Relaxed structures: MgSn

The outermost plane of Mg on both faces of a (100) film of MgSn was replaced by Ca, Ag or Cd. The film has 12 atoms in its cell. They relaxed, at the in-plane lattice that an earlier step gave it.

A (100) film of MgSn, about 11 Å thick (on the ordered crystal's own axes), relaxed in LDA (VASP):
12
Lattice="5.3967 0 0 0 4.8386 0 0 0 21.8607" pbc="T T F"
Sn 0 1.762 6.54
Mg 2.698 0.529 6.741
Mg 0 4.216 8.054
Sn 2.698 2.916 8.43
Sn 0 1.808 9.72
Mg 2.698 0.546 10.281
Mg 0 4.293 11.58
Sn 2.698 3.03 12.141
Sn 0 1.923 13.43
Mg 2.698 0.622 13.807
Mg 0 4.309 15.12
Sn 2.698 3.076 15.321

A (100) film of MgSn, about 11 Å thick (on the ordered crystal's own axes), with Ca for the outermost Mg, relaxed in LDA (VASP):
12
Lattice="5.3967 0 0 0 4.8386 0 0 0 21.7808" pbc="T T F"
Ca 2.698 0.278 6.31
Sn 0 2.148 6.576
Sn 2.698 2.746 8.263
Mg 0 4.451 8.265
Sn 0 1.96 9.941
Mg 2.698 0.407 10.033
Mg 0 4.431 11.747
Sn 2.698 2.879 11.84
Mg 2.698 0.388 13.516
Sn 0 2.093 13.518
Sn 2.698 2.691 15.205
Ca 0 4.561 15.471

A (100) film of MgSn, about 11 Å thick (on the ordered crystal's own axes), with Ag for the outermost Mg, relaxed in LDA (VASP):
12
Lattice="5.3967 0 0 0 4.8386 0 0 0 21.7808" pbc="T T F"
Sn 0 1.805 6.512
Ag 2.698 0.418 7.115
Mg 0 4.278 8.014
Sn 2.698 2.823 8.261
Sn 0 1.888 9.701
Mg 2.698 0.493 10.186
Mg 0 4.346 11.595
Sn 2.698 2.951 12.08
Sn 0 2.015 13.52
Mg 2.698 0.56 13.767
Ag 0 4.421 14.665
Sn 2.698 3.033 15.269

A (100) film of MgSn, about 11 Å thick (on the ordered crystal's own axes), with Cd for the outermost Mg, relaxed in LDA (VASP):
12
Lattice="5.3967 0 0 0 4.8386 0 0 0 21.7808" pbc="T T F"
Sn 0 1.631 6.233
Cd 2.698 0.714 6.921
Mg 0 4.051 7.591
Sn 2.698 3.208 8.895
Sn 0 1.635 9.314
Mg 2.698 0.826 10.726
Mg 0 4.012 11.055
Sn 2.698 3.203 12.466
Sn 0 1.63 12.886
Mg 2.698 0.787 14.19
Cd 0 4.125 14.86
Sn 2.698 3.207 15.548
